Monoclinic HfV2NiSi4 from first principles

This crystal was built from HfTi2NiSi4 (Pm; itself made from TiSi by substitution) by replacing Ti by V.

Method
We optimised the atoms and lattice with plane-wave r2SCAN in VASP, keeping the symmetry. For comparison we relaxed it with PBEsol (VASP) and the machine-learned potential MACE-MPA-0.

Computing times, on virtual CPUs of a shared Intel Xeon server
Method | k-points | One run
r2SCAN (VASP) | 7×9×6 | 3 min on 8 CPUs
PBEsol (VASP) | 7×9×6 | 2.2 min on 4 CPUs
LAK (VASP) | 7×9×6 | 11 min on 2 CPUs
MACE-MPA-0 | n/a | under 1 s on 1 CPU
One run is the wall time to compute the 8-atom cell from scratch, at fixed geometry with those k-points, plus any analysis of its bands, orbitals and charges, which differs between methods.

The properties listed below are for a state with no moment on Ni. The density of states is a broadened average over interpolated bands, and can be 20% or more from the value at the Fermi level itself.

Properties
Property | r2SCAN | PBEsol | MACE-MPA-0
Formation energy (eV/atom) | −0.401 | −0.474 | −0.447
Volume per atom (Å³) | 13.69 | 13.56 | 13.71
Bulk modulus (GPa) | n/a | n/a | 156
Density of states at E_F (states/eV per atom) | 0.57 | 0.63 | n/a

It has no band gap in r2SCAN, and the states at the Fermi level are mainly V d.

Stability
At 0 K, MACE-MPA-0 finds no imaginary vibration in a supercell of 64 atoms.

Structure
The crystal is monoclinic, Pm (No. 6), with a = 5.011 Å, b = 3.589 Å, c = 6.130 Å, β = 96.7°. Its sites are Si 1b (0.881, 1/2, 0.468), 1a (0.178, 0, 0.587), 1a (0.328, 0, 0.985), 1b (0.642, 1/2, 0.944); V 1a (0.671, 0, 0.674), 1a (0.865, 0, 0.182); Ni 1b (0.065, 1/2, 0.854); Hf 1b (0.371, 1/2, 0.306).